Relaxed structures: Fe2PtPd

Films of Fe2PtPd with (100) faces were cut to different thicknesses. Each has the bulk's composition, and bare surfaces. Indices refer to the conventional cell of the ordered crystal (I4/mmm). On the tetragonal axes of the simpler crystal in which Pd and Pt aren't told apart, (100) is of the type {110}. The in-plane lattice was held at the bulk's, and all atoms relaxed.

The (100) surface of Fe2PtPd (I4/mmm), 3.8 Å film, spin-polarized, relaxed in PBEsol (VASP):
8
Lattice="3.7896 0 0 0 7.3989 0 0 0 14.8984" pbc="T T F"
Pd 1.895 0 6.3
Fe 0 1.983 6.632
Fe 0 5.416 6.632
Pt 1.895 3.699 6.721
Pt 0 0 8.177
Fe 1.895 1.716 8.267
Fe 1.895 5.683 8.267
Pd 0 3.699 8.598

The (100) surface of Fe2PtPd (I4/mmm), 5.7 Å film, spin-polarized, relaxed in PBEsol (VASP):
12
Lattice="3.7896 0 0 0 7.3989 0 0 0 16.7968" pbc="T T F"
Pd 1.895 0 6.485
Pt 1.895 3.699 6.534
Fe 0 1.885 6.604
Fe 0 5.514 6.604
Pt 0 0 8.398
Fe 1.895 1.842 8.398
Pd 0 3.699 8.398
Fe 1.895 5.557 8.398
Fe 0 1.885 10.193
Fe 0 5.514 10.193
Pd 1.895 0 10.312
Pt 1.895 3.699 10.262

The (100) surface of Fe2PtPd (I4/mmm), 7.6 Å film, spin-polarized, relaxed in PBEsol (VASP):
16
Lattice="3.7896 0 0 0 7.3989 0 0 0 18.6952" pbc="T T F"
Pd 1.895 0 6.443
Fe 0 1.909 6.605
Pt 1.895 3.699 6.562
Fe 0 5.49 6.605
Pt 0 0 8.335
Fe 1.895 1.848 8.365
Fe 1.895 5.551 8.365
Pd 0 3.699 8.46
Pd 1.895 0 10.235
Fe 0 1.852 10.33
Fe 0 5.547 10.33
Pt 1.895 3.699 10.36
Pt 0 0 12.133
Fe 1.895 1.791 12.09
Fe 1.895 5.608 12.09
Pd 0 3.699 12.252
